Relaxed structures: HfZrCN

Biaxial strain was applied to HfZrCN in the (0001) plane. Positive strain is tensile. The atoms and the rest of the lattice relaxed, so that the only stress is the imposed one.

HfZrCN (R3m), -0.8% biaxial strain in the (0001) plane, relaxed in PBEsol (VASP):
{"group": "R3m", "cell": {"a": 3.215, "c": 15.966}, "sites": [["C", "3a", 0, 0, 0.7484], ["Hf", "3a", 0, 0, 0.0007], ["N", "3a", 0, 0, 0.2519], ["Zr", "3a", 0, 0, 0.499]]}

HfZrCN (R3m), -1.6% biaxial strain in the (0001) plane, relaxed in PBEsol (VASP):
{"group": "R3m", "cell": {"a": 3.189, "c": 16.048}, "sites": [["C", "3a", 0, 0, 0.7484], ["Hf", "3a", 0, 0, 0.0008], ["N", "3a", 0, 0, 0.2519], ["Zr", "3a", 0, 0, 0.499]]}

HfZrCN (R3m), -2.4% biaxial strain in the (0001) plane, relaxed in PBEsol (VASP):
{"group": "R3m", "cell": {"a": 3.163, "c": 16.134}, "sites": [["C", "3a", 0, 0, 0.7483], ["Hf", "3a", 0, 0, 0.0009], ["N", "3a", 0, 0, 0.2519], ["Zr", "3a", 0, 0, 0.4989]]}

HfZrCN (R3m), -2.4% biaxial strain in the (0001) plane, other dimensions held, relaxed in PBEsol (VASP):
{"group": "R3m", "cell": {"a": 3.163, "c": 15.884}, "sites": [["C", "3a", 0, 0, 0.7484], ["Hf", "3a", 0, 0, 0.0006], ["N", "3a", 0, 0, 0.2518], ["Zr", "3a", 0, 0, 0.4991]]}
